Relaxed structures: V8Pt

In V8Pt, every V atom was replaced by Cr, Hf or W. Each began in the structure of V8Pt, and the atoms and the lattice relaxed within its symmetry.

V8Pt (I4/mmm), relaxed in PBEsol (our DFT code):
{"group": "I4/mmm", "cell": {"a": 8.835, "c": 3.022}, "sites": [["Pt", "2a", 0, 0, 0], ["V", "8h", 0.1712, 0.1712, 0.5], ["V", "8i", 0, 0.3337, 0]]}

V8Pt (I4/mmm), relaxed in rMS-RPBEl (VASP):
{"group": "I4/mmm", "cell": {"a": 8.912, "c": 3.057}, "sites": [["Pt", "2a", 0, 0, 0], ["V", "8h", 0.17, 0.17, 0.5], ["V", "8i", 0, 0.3335, 0]]}

V8Pt (I4/mmm), relaxed in r2SCAN+rVV10 (our DFT code):
{"group": "I4/mmm", "cell": {"a": 8.864, "c": 3.043}, "sites": [["Pt", "2a", 0, 0, 0], ["V", "8h", 0.171, 0.171, 0.5], ["V", "8i", 0, 0.3341, 0]]}

V8Pt (I4/mmm), relaxed in HSE06 (our DFT code):
{"group": "I4/mmm", "cell": {"a": 8.85, "c": 3.025}, "sites": [["Pt", "2a", 0, 0, 0], ["V", "8h", 0.1713, 0.1713, 0.5], ["V", "8i", 0, 0.3342, 0]]}

Cr8Pt (I4/mmm), relaxed in PBEsol (our DFT code):
{"group": "I4/mmm", "cell": {"a": 8.579, "c": 2.863}, "sites": [["Cr", "8h", 0.1781, 0.1781, 0.5], ["Cr", "8i", 0, 0.3363, 0], ["Pt", "2a", 0, 0, 0]]}

Cr8Pt (I4/mmm), relaxed in r2SCAN+rVV10 (our DFT code):
{"group": "I4/mmm", "cell": {"a": 8.605, "c": 2.868}, "sites": [["Cr", "8h", 0.1778, 0.1778, 0.5], ["Cr", "8i", 0, 0.3363, 0], ["Pt", "2a", 0, 0, 0]]}

Hf8Pt (I4/mmm), unstable to distortion according to a learned potential, relaxed in PBEsol (our DFT code):
{"group": "I4/mmm", "cell": {"a": 10.605, "c": 3.249}, "sites": [["Hf", "8h", 0.1598, 0.1598, 0.5], ["Hf", "8i", 0, 0.3341, 0], ["Pt", "2a", 0, 0, 0]]}

Hf8Pt (I4/mmm), unstable to distortion according to a learned potential, relaxed in r2SCAN+rVV10 (our DFT code):
{"group": "I4/mmm", "cell": {"a": 10.64, "c": 3.289}, "sites": [["Hf", "8h", 0.1597, 0.1597, 0.5], ["Hf", "8i", 0, 0.3347, 0], ["Pt", "2a", 0, 0, 0]]}

W8Pt (I4/mmm), relaxed in PBEsol (our DFT code):
{"group": "I4/mmm", "cell": {"a": 9.383, "c": 3.21}, "sites": [["Pt", "2a", 0, 0, 0], ["W", "8h", 0.1697, 0.1697, 0.5], ["W", "8i", 0, 0.3313, 0]]}

W8Pt (I4/mmm), relaxed in rMS-RPBEl (VASP):
{"group": "I4/mmm", "cell": {"a": 9.402, "c": 3.219}, "sites": [["Pt", "2a", 0, 0, 0], ["W", "8h", 0.1694, 0.1694, 0.5], ["W", "8i", 0, 0.3312, 0]]}

W8Pt (I4/mmm), relaxed in r2SCAN+rVV10 (our DFT code):
{"group": "I4/mmm", "cell": {"a": 9.404, "c": 3.215}, "sites": [["Pt", "2a", 0, 0, 0], ["W", "8h", 0.1698, 0.1698, 0.5], ["W", "8i", 0, 0.3313, 0]]}

W8Pt (I4/mmm), relaxed in HSE06 (our DFT code):
{"group": "I4/mmm", "cell": {"a": 9.411, "c": 3.216}, "sites": [["Pt", "2a", 0, 0, 0], ["W", "8h", 0.1699, 0.1699, 0.5], ["W", "8i", 0, 0.3313, 0]]}

Cr8Pt (I4/mmm), held on the lattice of V8Pt, relaxed in r2SCAN (our DFT code):
{"group": "I4/mmm", "cell": {"a": 8.883, "c": 3.054}, "sites": [["Cr", "8h", 0.1791, 0.1791, 0.5], ["Cr", "8i", 0, 0.3382, 0], ["Pt", "2a", 0, 0, 0]]}

Cr8Pt (I4/mmm), held on the lattice of V8Pt, relaxed in PBEsol (our DFT code):
{"group": "I4/mmm", "cell": {"a": 8.835, "c": 3.022}, "sites": [["Cr", "8h", 0.1795, 0.1795, 0.5], ["Cr", "8i", 0, 0.338, 0], ["Pt", "2a", 0, 0, 0]]}

Cr8Pt (I4/mmm), held on the lattice of V8Pt, relaxed in r2SCAN+rVV10 (our DFT code):
{"group": "I4/mmm", "cell": {"a": 8.864, "c": 3.043}, "sites": [["Cr", "8h", 0.1788, 0.1788, 0.5], ["Cr", "8i", 0, 0.3377, 0], ["Pt", "2a", 0, 0, 0]]}
